Crystal record: Ti2Hf2CN3 (Imm2)

Ti2Hf2CN3 was derived from Ti2Nb2CN3 (Imm2; itself made from TiNbN2 by substitution) by replacing Nb by Hf.

How was it computed?
Our DFT code relaxed the cell in r2SCAN, with our DFT code's soft PAW datasets, plane waves to 500 eV, Gaussian smearing of 0.1 eV. A copy was also relaxed with PBEsol (our DFT code).

Computing times, on virtual CPUs of a shared AMD EPYC server
Method | k-points | One run
r2SCAN (our DFT code) | 11×11×11 | 2.2 min on 1 CPU
PBEsol (our DFT code) | 11×11×11 | 1.9 min on 1 CPU
OFR2 (VASP) | 11×11×11 | not given
rSCAN (VASP) | 11×11×11 | not given
HSE06 (our DFT code) | 9×9×9 | 83 s on 8 CPUs
HSE12+SOC (our DFT code) | 9×9×9 | 6.5 min on 16 CPUs
RPA@r2SCAN (VASP) | n/a | not given
One run is the wall time to compute the 8-atom cell from scratch, at fixed geometry with those k-points, plus any analysis of its bands, orbitals and charges, which differs between methods. The RPA's time for a cell covers about twenty starts of its program, on the primitive cell and several k-meshes, which count as one run.

The formation energy's elemental references include diamond-cubic C. The resistivity is only the part that phonons cause in a perfect, ordered crystal, by the Boltzmann equation with harmonic phonons and no thermal expansion. In tests, half of 74 compounds measured 1.1 to 2 times r2SCAN's value, or 1.2 to 2.1 times PBEsol's, in part from their defects. A quarter measured more, carbides often several times as much, and a few about a third less than was computed. Spin-orbit coupling is left out, and can matter with Hf: in tests with Ta, W, Re, Ir and Pt, leaving it out put the resistivity 4 to 36% low. The mean over directions is the inverse of the mean conductivity, and is near a polycrystal's value.

Where are the atoms?
The crystal is orthorhombic (Imm2). Its primitive cell in POSCAR format:
Ti2Hf2CN3
1.0
-2.201 2.2221 4.4353
2.201 -2.2221 4.4353
2.201 2.2221 -4.4353
C N Ti Hf
1 3 2 2
Direct
0.0035 0.5035 0.5
0.7512 0.7512 0
0.4989 0.9989 0.5
0.2479 0.2479 0
0.0022 0.0022 0
0.2415 0.7415 0.5
0.7546 0.2546 0.5
0.5001 0.5001 0

What does the calculation predict?
Method | Formation energy (eV/atom) | Volume per atom (Å³) | Resistivity from phonons at 300 K (mean over directions), in μΩ cm | Bulk modulus (GPa)
r2SCAN | −1.723 | 10.85 | 21.3 | n/a
PBEsol | −1.666 | 10.63 | 18.4 | 273

It has no band gap in r2SCAN, and the states at the Fermi level are mainly Ti d and Hf d. It has none in HSE06 or HSE12+SOC either.

What is known of its stability?
At 0 K, r2SCAN finds no imaginary vibration in a supercell of 512 atoms. The RPA's numerical error is about 5 meV per atom in a crystal with a clear gap and 15 in one without, or at times three times that, so it doesn't resolve smaller differences. In RPA@r2SCAN (VASP), at the r2SCAN geometry, this crystal's formation energy from the elements is −1.598 eV/atom.